Relaxed structures: BaAg2VS4

One point defect at a time was put into BaAg2VS4: V vacancy; Ag vacancy. The perfect cell has 32 atoms. Its lattice was held, and the atoms relaxed.

BaAg2VS4 (I222), spin-polarized, relaxed in PBEsol:
{"group": "I222", "cell": {"a": 6.447, "b": 6.988, "c": 7.94}, "sites": [["Ag", "4i", 0, 0, 0.3144], ["Ba", "2b", 0, 0.5, 0.5], ["S", "8k", 0.1854, 0.3085, 0.8376], ["V", "2d", 0, 0.5, 0]]}

A neutral V vacancy in BaAg2VS4 (I222), 32-atom cell, spin-polarized, relaxed in PBEsol:
{"group": "F222", "cell": {"a": 12.894, "b": 13.976, "c": 15.881}, "sites": [["Ag", "16k", 0.0013, 0.2456, 0.3424], ["Ag", "16k", 0.2417, 0.0091, 0.3796], ["Ba", "8g", 0, 0, 0.2518], ["Ba", "8h", 0.25, 0.25, 0.0205], ["S", "16k", 0.0925, 0.0913, 0.0809], ["S", "16k", 0.0935, 0.0942, 0.5784], ["S", "16k", 0.1563, 0.153, 0.3182], ["S", "16k", 0.159, 0.1575, 0.8335], ["V", "4a", 0, 0, 0], ["V", "4b", 0, 0, 0.5], ["V", "4d", 0.25, 0.25, 0.75]]}

A neutral Ag vacancy in BaAg2VS4 (I222), 32-atom cell, spin-polarized, relaxed in PBEsol:
31
Lattice="-6.4471 -6.9881 0 -6.4471 6.9881 0 -6.4471 0 -7.9404" pbc="T T T"
Ba -9.614 -0.051 -7.928
Ba -16.175 0.051 -7.928
S -11.73 -2.192 -6.693
S -14.059 2.192 -6.693
S -7.67 2.153 -6.633
S -11.672 4.836 -6.633
Ag -9.671 3.494 -6.547
Ag -9.671 -3.494 -6.128
Ag -12.894 0 -5.569
S -14.929 -1.298 -5.269
S -10.86 1.298 -5.269
S -10.828 -5.623 -5.233
S -8.513 -1.365 -5.233
V -9.618 -6.906 -3.99
Ba -6.421 -3.436 -3.994
V -9.723 -0.082 -3.99
Ba -6.473 3.436 -3.994
S -4.393 -1.252 -2.748
S -8.501 1.252 -2.748
S -8.434 -5.614 -2.65
S -10.907 -1.374 -2.65
Ag -12.894 0 -2.596
Ag -6.447 0 -2.344
Ag -9.671 -3.494 -1.502
Ag -9.671 3.494 -1.463
S -7.666 -2.109 -1.284
S -5.228 2.109 -1.284
S -11.711 2.226 -1.303
S -7.63 4.762 -1.303
V -6.528 -3.494 -0.003
V -6.366 3.494 -0.003
